Relaxed structures: C4H12Br4FeP

Hydrostatic pressure was applied to C4H12Br4FeP. The atoms and the lattice relaxed at each pressure.

C4H12Br4FeP (F-43m), at 0.5 GPa, spin-polarized, relaxed in r2SCAN+D3(BJ) (our DFT code):
{"group": "F-43m", "cell": {"a": 10.811}, "sites": [["Br", "16e", 0.1251, 0.1251, 0.8749], ["C", "16e", 0.1547, 0.1547, 0.3453], ["Fe", "4d", 0.25, 0.25, 0.75], ["H", "48h", 0.0968, 0.0968, 0.2866], ["P", "4c", 0.25, 0.25, 0.25]]}

C4H12Br4FeP (F-43m), at 0.5 GPa, spin-polarized, relaxed in rVV10 (our DFT code):
{"group": "F-43m", "cell": {"a": 10.777}, "sites": [["Br", "16e", 0.1234, 0.1234, 0.8766], ["C", "16e", 0.1534, 0.1534, 0.3466], ["Fe", "4d", 0.25, 0.25, 0.75], ["H", "48h", 0.0949, 0.0949, 0.2872], ["P", "4c", 0.25, 0.25, 0.25]]}

C4H12Br4FeP (F-43m), at 0.5 GPa, spin-polarized, relaxed in HSE06+D3 (VASP):
{"group": "F-43m", "cell": {"a": 10.927}, "sites": [["Br", "16e", 0.1265, 0.1265, 0.8735], ["C", "16e", 0.1559, 0.1559, 0.3441], ["Fe", "4d", 0.25, 0.25, 0.75], ["H", "48h", 0.0985, 0.0985, 0.2861], ["P", "4c", 0.25, 0.25, 0.25]]}

C4H12Br4FeP (F-43m), at 1 GPa, spin-polarized, relaxed in r2SCAN+D3(BJ) (our DFT code):
{"group": "F-43m", "cell": {"a": 10.679}, "sites": [["Br", "16e", 0.1239, 0.1239, 0.8761], ["C", "16e", 0.1535, 0.1535, 0.3465], ["Fe", "4d", 0.25, 0.25, 0.75], ["H", "48h", 0.095, 0.095, 0.287], ["P", "4c", 0.25, 0.25, 0.25]]}

C4H12Br4FeP (F-43m), at 1 GPa, spin-polarized, relaxed in rVV10 (our DFT code):
{"group": "F-43m", "cell": {"a": 10.661}, "sites": [["Br", "16e", 0.1224, 0.1224, 0.1224], ["C", "16e", 0.1523, 0.1523, 0.6523], ["Fe", "4c", 0.25, 0.25, 0.25], ["H", "48h", 0.0933, 0.0933, 0.7124], ["P", "4d", 0.25, 0.25, 0.75]]}

C4H12Br4FeP (F-43m), at 1 GPa, spin-polarized, relaxed in HSE06+D3 (VASP):
{"group": "F-43m", "cell": {"a": 10.77}, "sites": [["Br", "16e", 0.125, 0.125, 0.125], ["C", "16e", 0.1545, 0.1545, 0.6545], ["Fe", "4c", 0.25, 0.25, 0.25], ["H", "48h", 0.0964, 0.0964, 0.7134], ["P", "4d", 0.25, 0.25, 0.75]]}

C4H12Br4FeP (F-43m), at 1.5 GPa, spin-polarized, relaxed in r2SCAN+D3(BJ) (our DFT code):
{"group": "F-43m", "cell": {"a": 10.571}, "sites": [["Br", "16e", 0.1229, 0.1229, 0.8771], ["C", "16e", 0.1526, 0.1526, 0.3474], ["Fe", "4d", 0.25, 0.25, 0.75], ["H", "48h", 0.0934, 0.0934, 0.2874], ["P", "4c", 0.25, 0.25, 0.25]]}

C4H12Br4FeP (F-43m), at 1.5 GPa, spin-polarized, relaxed in rVV10 (our DFT code):
{"group": "F-43m", "cell": {"a": 10.566}, "sites": [["Br", "16e", 0.1216, 0.1216, 0.1216], ["C", "16e", 0.1515, 0.1515, 0.6515], ["Fe", "4c", 0.25, 0.25, 0.25], ["H", "48h", 0.0919, 0.0919, 0.7121], ["P", "4d", 0.25, 0.25, 0.75]]}

C4H12Br4FeP (F-43m), at 1.5 GPa, spin-polarized, relaxed in HSE06+D3 (VASP):
{"group": "F-43m", "cell": {"a": 10.645}, "sites": [["Br", "16e", 0.1238, 0.1238, 0.1238], ["C", "16e", 0.1535, 0.1535, 0.6535], ["Fe", "4c", 0.25, 0.25, 0.25], ["H", "48h", 0.0947, 0.0947, 0.7131], ["P", "4d", 0.25, 0.25, 0.75]]}

C4H12Br4FeP (F-43m), at 2 GPa, spin-polarized, relaxed in r2SCAN+D3(BJ) (our DFT code):
{"group": "F-43m", "cell": {"a": 10.48}, "sites": [["Br", "16e", 0.1221, 0.1221, 0.8779], ["C", "16e", 0.1518, 0.1518, 0.3482], ["Fe", "4d", 0.25, 0.25, 0.75], ["H", "48h", 0.0921, 0.0921, 0.2877], ["P", "4c", 0.25, 0.25, 0.25]]}

C4H12Br4FeP (F-43m), at 2 GPa, spin-polarized, relaxed in rVV10 (our DFT code):
{"group": "F-43m", "cell": {"a": 10.485}, "sites": [["Br", "16e", 0.1209, 0.1209, 0.8791], ["C", "16e", 0.1507, 0.1507, 0.3493], ["Fe", "4d", 0.25, 0.25, 0.75], ["H", "48h", 0.0908, 0.0908, 0.2882], ["P", "4c", 0.25, 0.25, 0.25]]}

C4H12Br4FeP (F-43m), at 2 GPa, spin-polarized, relaxed in HSE06+D3 (VASP):
{"group": "F-43m", "cell": {"a": 10.543}, "sites": [["Br", "16e", 0.1228, 0.1228, 0.1228], ["C", "16e", 0.1526, 0.1526, 0.6526], ["Fe", "4c", 0.25, 0.25, 0.25], ["H", "48h", 0.0932, 0.0932, 0.7127], ["P", "4d", 0.25, 0.25, 0.75]]}
